Relaxed structures: Ti3Mn2Fe

In Ti3Mn2Fe, a fraction x of the Fe atoms was replaced by Ru. Every composition used one cell of 12 atoms with 2 of these sites, and the atoms and the lattice relaxed.

Ti6Mn4FeRu (I4/mmm), spin-polarized, relaxed in r2SCAN (doubtful):
{"group": "I4/mmm", "cell": {"a": 4.262, "c": 18.163}, "sites": [["Fe", "2a", 0, 0, 0], ["Mn", "4e", 0, 0, 0.1671], ["Mn", "4e", 0, 0, 0.332], ["Ru", "2b", 0, 0, 0.5], ["Ti", "4d", 0, 0.5, 0.25], ["Ti", "8g", 0, 0.5, 0.0831]]}

Ti3Mn2Ru (P4/mmm), spin-polarized, relaxed in PBEsol:
{"group": "P4/mmm", "cell": {"a": 2.981, "c": 8.932}, "sites": [["Mn", "2h", 0.5, 0.5, 0.1637], ["Ru", "1d", 0.5, 0.5, 0.5], ["Ti", "1a", 0, 0, 0], ["Ti", "2g", 0, 0, 0.326]]}

Ti3Mn2Ru (P4/mmm), spin-polarized, relaxed in r2SCAN (doubtful):
{"group": "P4/mmm", "cell": {"a": 3.037, "c": 9.106}, "sites": [["Mn", "2h", 0.5, 0.5, 0.1632], ["Ru", "1d", 0.5, 0.5, 0.5], ["Ti", "1a", 0, 0, 0], ["Ti", "2g", 0, 0, 0.3311]]}
